Crystal record: In4S5Te (C2/m)

This crystal was built from Bi4S5Te (C2/m) by replacing Bi by In.

How was it computed?
We optimised the atoms and lattice with plane-wave r2SCAN in our DFT code, keeping the symmetry. For comparison we relaxed it with the hybrid HSE06 (our DFT code) and PBEsol (our DFT code).

Computing times, on virtual CPUs of a shared AMD EPYC server
Method | k-points | One run
r2SCAN (our DFT code) | 8×4×8 | 2.1 min on 1 CPU
r2SCAN (VASP) | 8×4×8 | not given
PBEsol (our DFT code) | 8×4×8 | 73 s on 1 CPU
HSE06 (our DFT code) | 8×4×8 | 68 s on 8 CPUs
One run is the wall time to compute the 10-atom cell from scratch, at fixed geometry with those k-points, plus any analysis of its bands, orbitals and charges, which differs between methods.

Spin-orbit coupling is left out of the properties listed below, though the crystal holds Te. The formation energy's elemental references include the S8 molecule.

Where are the atoms?
The crystal is monoclinic (C2/m). Its primitive cell in JSON:
{"lattice_angstrom": [[0.0, 3.9063, 0.0], [-1.824, 0.0, 7.8578], [8.1433, -1.9531, -0.4267]], "species": ["S", "S", "S", "S", "S", "Te", "In", "In", "In", "In"], "fractional": [[0.0, 0.5, 0.0], [0.3374, 0.1146, 0.6748], [0.6626, 0.8854, 0.3252], [0.3328, 0.6562, 0.6657], [0.6672, 0.3438, 0.3343], [0.0, 0.0, 0.0], [0.1886, 0.1489, 0.3771], [0.8114, 0.8511, 0.6229], [0.4969, 0.72, 0.9938], [0.5031, 0.28, 0.0062]]}

What does the calculation predict?
Property | r2SCAN | HSE06 | PBEsol
Band gap (eV) | 0.00 | 0.22 | 0.00
Formation energy (eV/atom) | −0.549 | −0.450 | −0.392
Volume per atom (Å³) | 24.69 | 24.59 | 24.18
Bulk modulus (GPa) | n/a | n/a | 48
Shear modulus (GPa) | n/a | n/a | 24
Debye temperature from elasticity (K) | n/a | n/a | 246

It has no band gap in r2SCAN.

What is known of its stability?
At 0 K, PBEsol finds it unstable, with imaginary vibration at the zone centre (down to 45i cm⁻¹).